Relaxed structures: RbKAu2SeS

In RbKAu2SeS, a fraction x of the K atoms was replaced by Na. Every composition used one cell of 12 atoms with 2 of these sites, and the atoms and the lattice relaxed.

RbKAu2SeS (Amm2), relaxed in HSE06 (our DFT code):
{"group": "Amm2", "cell": {"a": 6.957, "b": 6.679, "c": 8.228}, "sites": [["Au", "4c", 0.257, 0, 0.373], ["K", "2b", 0.5, 0, 0.7384], ["Rb", "2a", 0, 0, 0.0042], ["S", "2b", 0.5, 0, 0.1809], ["Se", "2a", 0, 0, 0.5738]]}

RbKAu2SeS (Amm2), relaxed in PBE0 (our DFT code):
{"group": "Amm2", "cell": {"a": 6.932, "b": 6.673, "c": 8.229}, "sites": [["Au", "4c", 0.2569, 0, 0.3729], ["K", "2b", 0.5, 0, 0.7386], ["Rb", "2a", 0, 0, 0.0042], ["S", "2b", 0.5, 0, 0.1799], ["Se", "2a", 0, 0, 0.5747]]}

RbKAu2SeS (Amm2), relaxed in PBEsol+D3 (SIESTA):
{"group": "Amm2", "cell": {"a": 6.454, "b": 6.344, "c": 8.062}, "sites": [["Au", "4c", 0.2553, 0, 0.3701], ["K", "2b", 0.5, 0, 0.7422], ["Rb", "2a", 0, 0, 0.0044], ["S", "2b", 0.5, 0, 0.1575], ["Se", "2a", 0, 0, 0.5988]]}

Rb2KNaAu4Se2S2 (Imm2), unstable to distortion according to a learned potential, relaxed in PBEsol (our DFT code):
{"group": "Imm2", "cell": {"a": 6.435, "b": 12.549, "c": 8.566}, "sites": [["Au", "4d", 0, 0.1255, 0.6228], ["Au", "4d", 0, 0.3752, 0.6217], ["K", "2a", 0, 0, 0.2691], ["Na", "2b", 0, 0.5, 0.321], ["Rb", "4d", 0, 0.2574, 0.9944], ["S", "2a", 0, 0, 0.8187], ["S", "2b", 0, 0.5, 0.819], ["Se", "4d", 0, 0.2509, 0.4041]]}

Rb2KNaAu4Se2S2 (Imm2), unstable to distortion according to a learned potential, relaxed in r2SCAN (our DFT code):
{"group": "Imm2", "cell": {"a": 6.502, "b": 12.949, "c": 8.46}, "sites": [["Au", "4d", 0, 0.1235, 0.6206], ["Au", "4d", 0, 0.3765, 0.623], ["K", "2b", 0, 0.5, 0.2626], ["Na", "2a", 0, 0, 0.3195], ["Rb", "4d", 0, 0.2425, 0.995], ["S", "2a", 0, 0, 0.8191], ["S", "2b", 0, 0.5, 0.8212], ["Se", "4d", 0, 0.25, 0.407]]}

Rb2KNaAu4Se2S2 (Imm2), unstable to distortion according to a learned potential, relaxed in PBE0 (our DFT code):
{"group": "Imm2", "cell": {"a": 6.549, "b": 13.204, "c": 8.652}, "sites": [["Au", "4d", 0, 0.1241, 0.617], ["Au", "4d", 0, 0.3775, 0.6233], ["K", "2b", 0, 0.5, 0.2692], ["Na", "2a", 0, 0, 0.3258], ["Rb", "4d", 0, 0.2395, 0.9941], ["S", "2a", 0, 0, 0.8059], ["S", "2b", 0, 0.5, 0.8147], ["Se", "4d", 0, 0.2521, 0.4146]]}

Rb2KNaAu4Se2S2 (Imm2), unstable to distortion according to a learned potential, relaxed in PBEsol+D3 (SIESTA):
{"group": "Imm2", "cell": {"a": 6.229, "b": 12.526, "c": 8.179}, "sites": [["Au", "4d", 0, 0.1261, 0.6244], ["Au", "4d", 0, 0.3771, 0.6284], ["K", "2a", 0, 0, 0.2545], ["Na", "2b", 0, 0.5, 0.3026], ["Rb", "4d", 0, 0.2531, 0.9956], ["S", "2a", 0, 0, 0.833], ["S", "2b", 0, 0.5, 0.844], ["Se", "4d", 0, 0.2539, 0.3913]]}

RbNaAu2SeS (Amm2), relaxed in HSE06 (our DFT code):
{"group": "Amm2", "cell": {"a": 6.238, "b": 6.428, "c": 9.131}, "sites": [["Au", "4c", 0.2484, 0, 0.3853], ["Na", "2b", 0.5, 0, 0.6709], ["Rb", "2a", 0, 0, 0.0082], ["S", "2b", 0.5, 0, 0.1992], ["Se", "2a", 0, 0, 0.5944]]}

RbNaAu2SeS (Amm2), relaxed in PBEsol (our DFT code):
{"group": "Amm2", "cell": {"a": 6.039, "b": 6.313, "c": 8.864}, "sites": [["Au", "4c", 0.2451, 0, 0.3829], ["Na", "2b", 0.5, 0, 0.678], ["Rb", "2a", 0, 0, 0.0049], ["S", "2b", 0.5, 0, 0.1901], ["Se", "2a", 0, 0, 0.6044]]}

RbNaAu2SeS (Amm2), relaxed in r2SCAN (our DFT code):
{"group": "Amm2", "cell": {"a": 6.151, "b": 6.376, "c": 8.869}, "sites": [["Au", "4c", 0.2461, 0, 0.3838], ["Na", "2b", 0.5, 0, 0.6763], ["Rb", "2a", 0, 0, 0.0045], ["S", "2b", 0.5, 0, 0.1912], ["Se", "2a", 0, 0, 0.6037]]}

RbNaAu2SeS (Amm2), relaxed in PBE0 (our DFT code):
{"group": "Amm2", "cell": {"a": 6.234, "b": 6.423, "c": 9.117}, "sites": [["Au", "4c", 0.2483, 0, 0.3851], ["Na", "2b", 0.5, 0, 0.6715], ["Rb", "2a", 0, 0, 0.0081], ["S", "2b", 0.5, 0, 0.1986], ["Se", "2a", 0, 0, 0.5948]]}
